Trigonal B7P2As3Sb2 from first principles

B7P2As3Sb2 was built from In7P2As3Sb2 (R3m; itself made from InP by substitution) by replacing In by B.

Method
We optimised the atoms and lattice with plane-wave r2SCAN in our DFT code, keeping the symmetry. We then ran G0W0@r2SCAN (VASP) on the result.

Computing times, on virtual CPUs of a shared AMD EPYC server
Method | k-points | One run
r2SCAN (our DFT code) | 9×9×9 | 1.8 min on 2 CPUs
HLE17 (VASP) | 9×9×9 | not given
HSEsol (our DFT code) | 5×5×5 | 73 s on 4 CPUs
HSE06 (our DFT code) | 5×5×5 | 58 s on 4 CPUs
G0W0@r2SCAN (VASP) | 3×3×3 | not given
One run is the wall time to compute the 14-atom cell from scratch, at fixed geometry with those k-points, plus any analysis of its bands, orbitals and charges, which differs between methods.

The G0W0@r2SCAN k-mesh misses a band edge, which was reached by a step of 0.18 eV along the r2SCAN bands. Spin-orbit coupling is left out of the properties listed below, though the crystal holds Sb. The formation energy's elemental references include orthorhombic P. For the thermal conductivity, force constants were fitted to randomly displaced supercells, with k-meshes of their own, for the phonons' Boltzmann equation with three-phonon, four-phonon and isotope scattering. The crystal is perfect, ordered and at its 0 K volume, and conduction and scattering by electrons are left out. With r2SCAN or PBEsol, half of about 90 measured crystals came within a fifth and nine in ten within a factor of 2, not counting the softest and most anharmonic, for which no value is given. A random alloy can conduct several times less than an ordered one, and tens of times less if its masses differ widely. A learned potential lacks long-range dipole forces, and is typically 10 to 25% from DFT.

Structure
data_B7P2As3Sb2
_symmetry_space_group_name_H-M 'R3m'
_symmetry_Int_Tables_number 160
_cell_length_a 3.434
_cell_length_b 3.434
_cell_length_c 58.968
_cell_angle_alpha 90
_cell_angle_beta 90
_cell_angle_gamma 120
loop_
_atom_site_label
_atom_site_fract_x
_atom_site_fract_y
_atom_site_fract_z
P1 0 0 0.1795
P2 0 0 0.6034
As1 0 0 0.0352
As2 0 0 0.4679
As3 0 0 0.8919
B1 0 0 0.0005
B2 0 0 0.7134
B3 0 0 0.4333
B4 0 0 0.1463
B5 0 0 0.8566
B6 0 0 0.5703
B7 0 0 0.2804
Sb1 0 0 0.752
Sb2 0 0 0.3193

Properties
Property | Method and value
Band gap (eV) | r2SCAN gives 0.51, G0W0@r2SCAN gives 0.97
Formation energy (eV/atom) | r2SCAN gives 0.008
Volume per atom (Å³) | r2SCAN gives 14.34
Mean lattice thermal conductivity at 300 K (W/(m K)) | r2SCAN gives 157.6

In r2SCAN the gap is indirect; the valence edge is mainly B p and Sb p. PBEsol in our DFT code disagrees on the band gap, giving 0.25 eV.

Stability
At 0 K, r2SCAN finds no imaginary vibration at the zone centre.